Relaxed structures: KP

In KP, one P atom in 16 (6-fold site) was replaced by Si or Te. All runs used one cell of 32 atoms, in which the atoms and the lattice relaxed.

KP (P212121), relaxed in HSE06:
{"group": "P2_12_12_1", "cell": {"a": 6.02, "b": 6.587, "c": 11.388}, "sites": [["K", "4a", 0.1022, 0.6171, 0.4165], ["K", "4a", 0.1651, 0.8543, 0.7835], ["P", "4a", 0.094, 0.0823, 0.5292], ["P", "4a", 0.1658, 0.6884, 0.1002]]}

KP (P212121), relaxed in PBEsol:
{"group": "P2_12_12_1", "cell": {"a": 6.011, "b": 6.479, "c": 11.209}, "sites": [["K", "4a", 0.1016, 0.1165, 0.4161], ["K", "4a", 0.1666, 0.3498, 0.7821], ["P", "4a", 0.0937, 0.5797, 0.5292], ["P", "4a", 0.1672, 0.1868, 0.1028]]}

Si substituting for P (6-fold site) in KP (P212121), 1 in 16, spin-polarized, relaxed in HSE06:
32
Lattice="-6.0604 6.6138 -0.0179 -6.0214 -6.5771 0.0122 6.046 -0.0447 11.4257" pbc="T T T"
P -3.581 2.807 0.287
P -3.541 -3.772 0.363
K -6.675 -2.459 0.943
K -6.664 4.154 0.921
Si -4.99 -5.403 1.136
P -5.046 1.317 1.09
K -8.006 1.039 2.499
K -2.114 0.975 2.518
K -4.048 4.302 3.206
K -3.992 -2.39 3.283
P -7.029 -2.074 4.572
P -0.996 -2.109 4.595
K -5.416 0.736 4.8
K 0.617 0.704 4.792
P -8.47 -0.561 5.383
P -2.444 -0.594 5.401
P -5.477 -2.782 6.058
P 0.589 -2.808 6.05
K -2.394 -4.112 6.685
K -2.417 2.49 6.657
P -4.019 -1.285 6.871
P 2.043 -1.302 6.857
K -0.95 -1.006 8.166
K -1.023 5.598 8.189
K 0.982 2.328 8.928
K -5.044 2.351 8.994
P -2.028 -4.494 10.217
P -2.009 2.076 10.253
K -3.575 -0.816 10.354
K 2.411 -0.763 10.476
P -0.642 -6.032 11.139
P -0.584 0.566 11.068

Si substituting for P (6-fold site) in KP (P212121), 1 in 16, spin-polarized, relaxed in PBEsol:
32
Lattice="-6.0633 6.4982 -0.017 -6.0184 -6.4567 0.0144 6.0431 -0.0481 11.237" pbc="T T T"
P -3.577 2.773 0.283
P -3.533 -3.697 0.355
K -6.665 -2.428 0.931
K -6.667 4.084 0.918
P -5.036 1.288 1.1
Si -4.984 -5.31 1.15
K -8.007 1.042 2.467
K -2.094 1.002 2.505
K -4.061 4.257 3.139
K -4.006 -2.319 3.212
P -1.004 -2.085 4.491
P -7.044 -2.047 4.469
K -5.421 0.72 4.707
K 0.609 0.686 4.714
P -2.445 -0.569 5.313
P -8.474 -0.531 5.299
P 0.588 -2.777 5.951
P -5.483 -2.746 5.957
K -2.401 -4.033 6.572
K -2.423 2.447 6.558
P 2.033 -1.269 6.776
P -4.031 -1.248 6.785
K -0.969 -1.029 8.053
K -1.034 5.471 8.072
K -5.036 2.275 8.833
K 0.994 2.25 8.76
P -2.027 -4.393 10.011
P -1.993 2.045 10.053
K -3.576 -0.786 10.197
K 2.419 -0.748 10.301
P -0.58 0.537 10.885
P -0.645 -5.924 10.968

Si substituting for P (6-fold site) in KP (P212121), 1 in 16, spin-polarized, relaxed in r2SCAN:
32
Lattice="-6.0784 6.5557 -0.0209 -6.0381 -6.5183 0.0149 6.0636 -0.0498 11.365" pbc="T T T"
P -3.543 -3.734 0.35
P -3.583 2.788 0.281
K -6.675 -2.441 0.947
K -6.669 4.123 0.93
Si -4.988 -5.358 1.141
P -5.041 1.296 1.103
K -2.094 1.01 2.537
K -8.017 1.062 2.509
K -4.025 -2.33 3.236
K -4.076 4.291 3.165
P -7.071 -2.067 4.531
P -1.016 -2.102 4.554
K -5.445 0.731 4.752
K 0.603 0.697 4.762
P -8.503 -0.551 5.361
P -2.458 -0.583 5.378
P -5.502 -2.766 6.018
P 0.582 -2.794 6.014
K -2.437 2.461 6.636
K -2.418 -4.081 6.654
P -4.05 -1.265 6.848
P 2.03 -1.285 6.839
K -0.979 -1.042 8.155
K -1.042 5.514 8.172
K -5.04 2.286 8.915
K 1.005 2.265 8.851
P -2.021 -4.446 10.145
P -1.988 2.059 10.181
K -3.57 -0.812 10.301
K 2.434 -0.764 10.407
P -0.574 0.547 11.016
P -0.633 -5.98 11.094
